Relaxed structures: Si4CGe3

In Si4CGe3, a fraction x of the Ge atoms was replaced by Sn. Every composition used one cell of 8 atoms with 3 of these sites, and the atoms and the lattice relaxed.

Si4CGe3 (Cm), relaxed in PBEsol (our DFT code):
{"group": "Cm", "cell": {"a": 12.387, "b": 3.689, "c": 6.438, "beta": 100.13}, "sites": [["C", "2a", 0.129, 0.5, 0.8733], ["Ge", "2a", 0.3679, 0, 0.103], ["Ge", "2a", 0.4317, 0.5, 0.3175], ["Ge", "2a", 0.4639, 0, 0.8136], ["Si", "2a", 0.1271, 0, 0.3784], ["Si", "2a", 0.1737, 0, 0.0202], ["Si", "2a", 0.1822, 0.5, 0.6043], ["Si", "2a", 0.3744, 0.5, 0.6396]]}

Si4CGe3 (Cm), relaxed in vdW-DF3-opt1 (Quantum ESPRESSO):
{"group": "Cm", "cell": {"a": 12.406, "b": 3.701, "c": 6.461, "beta": 100.07}, "sites": [["C", "2a", 0.1289, 0.5, 0.8727], ["Ge", "2a", 0.3685, 0, 0.1041], ["Ge", "2a", 0.4314, 0.5, 0.3169], ["Ge", "2a", 0.4631, 0, 0.8136], ["Si", "2a", 0.1267, 0, 0.3786], ["Si", "2a", 0.1743, 0, 0.0217], ["Si", "2a", 0.1823, 0.5, 0.6033], ["Si", "2a", 0.3749, 0.5, 0.6391]]}

Si4CGe3 (Cm), relaxed in r2SCAN (our DFT code):
{"group": "Cm", "cell": {"a": 12.387, "b": 3.702, "c": 6.462, "beta": 100.04}, "sites": [["C", "2a", 0.1285, 0.5, 0.8717], ["Ge", "2a", 0.3689, 0, 0.1051], ["Ge", "2a", 0.4314, 0.5, 0.3167], ["Ge", "2a", 0.4625, 0, 0.8133], ["Si", "2a", 0.1264, 0, 0.3791], ["Si", "2a", 0.1748, 0, 0.0231], ["Si", "2a", 0.1824, 0.5, 0.6027], ["Si", "2a", 0.3752, 0.5, 0.6384]]}

Si4CGe3 (Cm), relaxed in HSE06 (our DFT code):
{"group": "Cm", "cell": {"a": 12.386, "b": 3.697, "c": 6.459, "beta": 100.0}, "sites": [["C", "2a", 0.1285, 0.5, 0.8719], ["Ge", "2a", 0.369, 0, 0.1043], ["Ge", "2a", 0.431, 0.5, 0.3166], ["Ge", "2a", 0.463, 0, 0.8128], ["Si", "2a", 0.1262, 0, 0.3794], ["Si", "2a", 0.1748, 0, 0.0227], ["Si", "2a", 0.1824, 0.5, 0.6033], ["Si", "2a", 0.3751, 0.5, 0.6389]]}

Si4CGe3 (Cm), relaxed in HISS (our DFT code):
{"group": "Cm", "cell": {"a": 12.322, "b": 3.677, "c": 6.431, "beta": 99.97}, "sites": [["C", "2a", 0.3718, 0, 0.1282], ["Ge", "2a", 0.0372, 0.5, 0.187], ["Ge", "2a", 0.0692, 0, 0.6842], ["Ge", "2a", 0.1307, 0.5, 0.8953], ["Si", "2a", 0.1245, 0, 0.3615], ["Si", "2a", 0.3176, 0, 0.3967], ["Si", "2a", 0.3249, 0.5, 0.9766], ["Si", "2a", 0.3742, 0.5, 0.6206]]}

Si4CGe3 (Cm), relaxed in LDA (CP2K):
{"group": "Cm", "cell": {"a": 12.245, "b": 3.651, "c": 6.379, "beta": 100.08}, "sites": [["C", "2a", 0.1284, 0.5, 0.8726], ["Ge", "2a", 0.3689, 0, 0.1044], ["Ge", "2a", 0.4311, 0.5, 0.3161], ["Ge", "2a", 0.463, 0, 0.8142], ["Si", "2a", 0.1266, 0, 0.3784], ["Si", "2a", 0.1745, 0, 0.0214], ["Si", "2a", 0.1823, 0.5, 0.6039], ["Si", "2a", 0.3751, 0.5, 0.639]]}

Si4CSnGe2 (Cm), relaxed in PBEsol (our DFT code):
{"group": "Cm", "cell": {"a": 12.828, "b": 3.756, "c": 6.514, "beta": 100.26}, "sites": [["C", "2a", 0.1402, 0.5, 0.8752], ["Ge", "2a", 0.3638, 0, 0.1199], ["Ge", "2a", 0.434, 0.5, 0.3183], ["Si", "2a", 0.1248, 0, 0.3766], ["Si", "2a", 0.1766, 0, 0.0207], ["Si", "2a", 0.1804, 0.5, 0.5989], ["Si", "2a", 0.3649, 0.5, 0.6215], ["Sn", "2a", 0.4654, 0, 0.8189]]}

Si4CSnGe2 (Cm), relaxed in vdW-DF3-opt1 (Quantum ESPRESSO):
{"group": "Cm", "cell": {"a": 12.843, "b": 3.771, "c": 6.551, "beta": 100.17}, "sites": [["C", "2a", 0.1402, 0.5, 0.8747], ["Ge", "2a", 0.3647, 0, 0.1202], ["Ge", "2a", 0.4332, 0.5, 0.3177], ["Si", "2a", 0.1241, 0, 0.3772], ["Si", "2a", 0.1774, 0, 0.0226], ["Si", "2a", 0.1805, 0.5, 0.5983], ["Si", "2a", 0.3654, 0.5, 0.6208], ["Sn", "2a", 0.4645, 0, 0.8185]]}

Si4CSnGe2 (Cm), relaxed in r2SCAN (our DFT code):
{"group": "Cm", "cell": {"a": 12.803, "b": 3.771, "c": 6.576, "beta": 100.09}, "sites": [["C", "2a", 0.1395, 0.5, 0.8731], ["Ge", "2a", 0.3658, 0, 0.1204], ["Ge", "2a", 0.4326, 0.5, 0.3177], ["Si", "2a", 0.1235, 0, 0.3784], ["Si", "2a", 0.1784, 0, 0.025], ["Si", "2a", 0.1808, 0.5, 0.5979], ["Si", "2a", 0.3659, 0.5, 0.6201], ["Sn", "2a", 0.4635, 0, 0.8172]]}

Si4CSnGe2 (Cm), relaxed in HSE06 (our DFT code):
{"group": "Cm", "cell": {"a": 12.796, "b": 3.758, "c": 6.574, "beta": 100.01}, "sites": [["C", "2a", 0.139, 0.5, 0.8734], ["Ge", "2a", 0.3661, 0, 0.1189], ["Ge", "2a", 0.4324, 0.5, 0.3179], ["Si", "2a", 0.1234, 0, 0.379], ["Si", "2a", 0.1784, 0, 0.0249], ["Si", "2a", 0.1808, 0.5, 0.599], ["Si", "2a", 0.366, 0.5, 0.6207], ["Sn", "2a", 0.4639, 0, 0.8163]]}

Si4CSnGe2 (Cm), relaxed in HISS (our DFT code):
{"group": "Cm", "cell": {"a": 12.716, "b": 3.745, "c": 6.545, "beta": 100.0}, "sites": [["C", "2a", 0.1385, 0.5, 0.8731], ["Ge", "2a", 0.3668, 0, 0.1192], ["Ge", "2a", 0.4318, 0.5, 0.317], ["Si", "2a", 0.1228, 0, 0.379], ["Si", "2a", 0.179, 0, 0.0263], ["Si", "2a", 0.181, 0.5, 0.5988], ["Si", "2a", 0.3667, 0.5, 0.621], ["Sn", "2a", 0.4634, 0, 0.8156]]}

Si4CSnGe2 (Cm), relaxed in LDA (CP2K):
{"group": "Cm", "cell": {"a": 12.643, "b": 3.712, "c": 6.483, "beta": 100.15}, "sites": [["C", "2a", 0.139, 0.5, 0.8743], ["Ge", "2a", 0.3659, 0, 0.1196], ["Ge", "2a", 0.4327, 0.5, 0.317], ["Si", "2a", 0.1241, 0, 0.3775], ["Si", "2a", 0.1779, 0, 0.0232], ["Si", "2a", 0.1807, 0.5, 0.5994], ["Si", "2a", 0.3662, 0.5, 0.6209], ["Sn", "2a", 0.4635, 0, 0.818]]}

Si4CSn2Ge (Cm), relaxed in PBEsol (our DFT code):
{"group": "Cm", "cell": {"a": 13.152, "b": 3.861, "c": 6.546, "beta": 100.11}, "sites": [["C", "2a", 0.1371, 0.5, 0.8745], ["Ge", "2a", 0.3554, 0, 0.0987], ["Si", "2a", 0.1365, 0, 0.3815], ["Si", "2a", 0.1726, 0, 0.0117], ["Si", "2a", 0.1818, 0.5, 0.6042], ["Si", "2a", 0.363, 0.5, 0.6449], ["Sn", "2a", 0.4364, 0.5, 0.3198], ["Sn", "2a", 0.4671, 0, 0.8147]]}

Si4CSn2Ge (Cm), relaxed in r2SCAN (our DFT code):
{"group": "Cm", "cell": {"a": 13.12, "b": 3.885, "c": 6.638, "beta": 100.05}, "sites": [["C", "2a", 0.1363, 0.5, 0.8719], ["Ge", "2a", 0.3578, 0, 0.1005], ["Si", "2a", 0.1348, 0, 0.3835], ["Si", "2a", 0.1751, 0, 0.018], ["Si", "2a", 0.1825, 0.5, 0.6036], ["Si", "2a", 0.3642, 0.5, 0.641], ["Sn", "2a", 0.4345, 0.5, 0.3178], ["Sn", "2a", 0.4647, 0, 0.8137]]}

Si4CSn2Ge (Cm), relaxed in HSE06 (our DFT code):
{"group": "Cm", "cell": {"a": 13.087, "b": 3.848, "c": 6.68, "beta": 99.93}, "sites": [["C", "2a", 0.1359, 0.5, 0.872], ["Ge", "2a", 0.3592, 0, 0.0982], ["Si", "2a", 0.134, 0, 0.3847], ["Si", "2a", 0.1761, 0, 0.0197], ["Si", "2a", 0.1825, 0.5, 0.605], ["Si", "2a", 0.3643, 0.5, 0.6389], ["Sn", "2a", 0.4334, 0.5, 0.3183], ["Sn", "2a", 0.4647, 0, 0.8132]]}

Si4CSn2Ge (Cm), relaxed in HISS (our DFT code):
{"group": "Cm", "cell": {"a": 12.996, "b": 3.829, "c": 6.673, "beta": 99.9}, "sites": [["C", "2a", 0.1353, 0.5, 0.8713], ["Ge", "2a", 0.3604, 0, 0.0985], ["Si", "2a", 0.1328, 0, 0.385], ["Si", "2a", 0.1774, 0, 0.0225], ["Si", "2a", 0.1828, 0.5, 0.6048], ["Si", "2a", 0.365, 0.5, 0.638], ["Sn", "2a", 0.4323, 0.5, 0.3172], ["Sn", "2a", 0.4639, 0, 0.8128]]}

Si4CSn2Ge (Cm), relaxed in LDA (CP2K):
{"group": "Cm", "cell": {"a": 12.927, "b": 3.81, "c": 6.553, "beta": 100.08}, "sites": [["C", "2a", 0.136, 0.5, 0.8728], ["Ge", "2a", 0.3585, 0, 0.1001], ["Si", "2a", 0.1351, 0, 0.3826], ["Si", "2a", 0.1747, 0, 0.0162], ["Si", "2a", 0.1821, 0.5, 0.605], ["Si", "2a", 0.3646, 0.5, 0.6408], ["Sn", "2a", 0.4343, 0.5, 0.3178], ["Sn", "2a", 0.4647, 0, 0.8148]]}

Si4CSn3 (Cm), unstable to distortion according to a learned potential, relaxed in PBEsol (our DFT code):
{"group": "Cm", "cell": {"a": 17.574, "b": 3.031, "c": 6.06, "beta": 93.64}, "sites": [["C", "2a", 0.1409, 0.5, 0.1129], ["Si", "2a", 0.119, 0, 0.6067], ["Si", "2a", 0.1725, 0, 0.9676], ["Si", "2a", 0.189, 0.5, 0.3957], ["Si", "2a", 0.3246, 0.5, 0.3886], ["Sn", "2a", 0.0123, 0.5, 0.1454], ["Sn", "2a", 0.3267, 0, 0.9846], ["Sn", "2a", 0.4652, 0.5, 0.6484]]}

Si4CSn3 (Cm), unstable to distortion according to a learned potential, relaxed in r2SCAN (our DFT code):
{"group": "Cm", "cell": {"a": 17.983, "b": 3.032, "c": 6.15, "beta": 94.95}, "sites": [["C", "2a", 0.1392, 0.5, 0.1166], ["Si", "2a", 0.1241, 0, 0.6184], ["Si", "2a", 0.1736, 0, 0.9811], ["Si", "2a", 0.1856, 0.5, 0.3993], ["Si", "2a", 0.3186, 0.5, 0.4149], ["Sn", "2a", 0.01, 0.5, 0.1007], ["Sn", "2a", 0.3242, 0, 0.0223], ["Sn", "2a", 0.4746, 0.5, 0.5966]]}

Si4CSn3 (Cm), unstable to distortion according to a learned potential, relaxed in HSE06 (our DFT code):
{"group": "Cm", "cell": {"a": 17.683, "b": 3.028, "c": 6.133, "beta": 94.14}, "sites": [["C", "2a", 0.14, 0.5, 0.1166], ["Si", "2a", 0.1205, 0, 0.6156], ["Si", "2a", 0.1736, 0, 0.976], ["Si", "2a", 0.1889, 0.5, 0.3947], ["Si", "2a", 0.3234, 0.5, 0.386], ["Sn", "2a", 0.0108, 0.5, 0.1257], ["Sn", "2a", 0.3263, 0, 0.0068], ["Sn", "2a", 0.4665, 0.5, 0.6285]]}

Si4CSn3 (Cm), unstable to distortion according to a learned potential, relaxed in HISS (our DFT code):
{"group": "Cm", "cell": {"a": 17.648, "b": 3.013, "c": 6.134, "beta": 95.11}, "sites": [["C", "2a", 0.1394, 0.5, 0.1147], ["Si", "2a", 0.1216, 0, 0.6149], ["Si", "2a", 0.1736, 0, 0.9777], ["Si", "2a", 0.1882, 0.5, 0.3937], ["Si", "2a", 0.3226, 0.5, 0.3935], ["Sn", "2a", 0.0102, 0.5, 0.1135], ["Sn", "2a", 0.3256, 0, 0.0185], ["Sn", "2a", 0.4687, 0.5, 0.6235]]}

Si4CSn3 (Cm), unstable to distortion according to a learned potential, relaxed in LDA (CP2K):
{"group": "Cm", "cell": {"a": 17.512, "b": 2.998, "c": 6.032, "beta": 94.12}, "sites": [["C", "2a", 0.1401, 0.5, 0.1169], ["Si", "2a", 0.1207, 0, 0.6143], ["Si", "2a", 0.1732, 0, 0.975], ["Si", "2a", 0.1876, 0.5, 0.4001], ["Si", "2a", 0.3227, 0.5, 0.396], ["Sn", "2a", 0.0111, 0.5, 0.1258], ["Sn", "2a", 0.3254, 0, 0.993], ["Sn", "2a", 0.4692, 0.5, 0.629]]}
